Relaxed structures: SrMgSe2

The amount of Br in strained SrMgSe2 was varied, by putting it in place of one Se atom in cells of 28, 16 and 8 atoms. In each cell the atoms and the lattice normal to the strained plane relaxed.

Br substituting for Se in SrMgSe2 (R-3m), under -1.5% of biaxial strain in the (0001) plane ({111} on the underlying cubic axes), 7.14% Br, relaxed in PBEsol (VASP):
{"group": "R3", "cell": {"a": 10.749, "c": 20.541}, "sites": [["Br", "3a", 0, 0, 0.1711], ["Mg", "3a", 0, 0, 0.4295], ["Mg", "9b", 0.0517, 0.7955, 0.0903], ["Mg", "9b", 0.1421, 0.4302, 0.429], ["Se", "3a", 0, 0, 0.6904], ["Se", "9b", 0.0471, 0.8071, 0.834], ["Se", "9b", 0.0524, 0.8156, 0.3546], ["Se", "9b", 0.1424, 0.426, 0.1674], ["Se", "9b", 0.1474, 0.4323, 0.6924], ["Sr", "3a", 0, 0, 0.9278], ["Sr", "9b", 0.0481, 0.811, 0.5955], ["Sr", "9b", 0.1383, 0.4203, 0.9305]]}

Br substituting for Se in SrMgSe2 (R-3m), under -1.5% of biaxial strain in the (0001) plane ({111} on the underlying cubic axes), 12.5% Br, relaxed in PBEsol (VASP):
{"group": "R3m", "cell": {"a": 8.126, "c": 20.57}, "sites": [["Br", "3a", 0, 0, 0.2603], ["Mg", "3a", 0, 0, 0.9986], ["Mg", "9b", 0.1766, 0.3533, 0.3378], ["Se", "3a", 0, 0, 0.7419], ["Se", "9b", 0.0019, 0.501, 0.261], ["Se", "9b", 0.1675, 0.335, 0.0696], ["Sr", "3a", 0, 0, 0.4986], ["Sr", "9b", 0.0018, 0.5009, 0.4986]]}

Br substituting for Se in SrMgSe2 (R-3m), under -1.5% of biaxial strain in the (0001) plane ({111} on the underlying cubic axes), 25% Br, spin-polarized, relaxed in PBEsol (VASP):
8
Lattice="-4.0628 0 0 -2.0314 -3.5185 0 2.0314 -1.1728 15.2239" pbc="T T T"
Br -4.063 -2.346 2.446
Sr -2.031 -1.173 4.308
Se -2.031 -3.519 6.21
Mg 0 -2.346 7.707
Se -2.031 -1.173 9.163
Sr -2.031 -3.519 11.098
Se 0 -2.346 13.096
Mg -2.031 -1.173 14.479
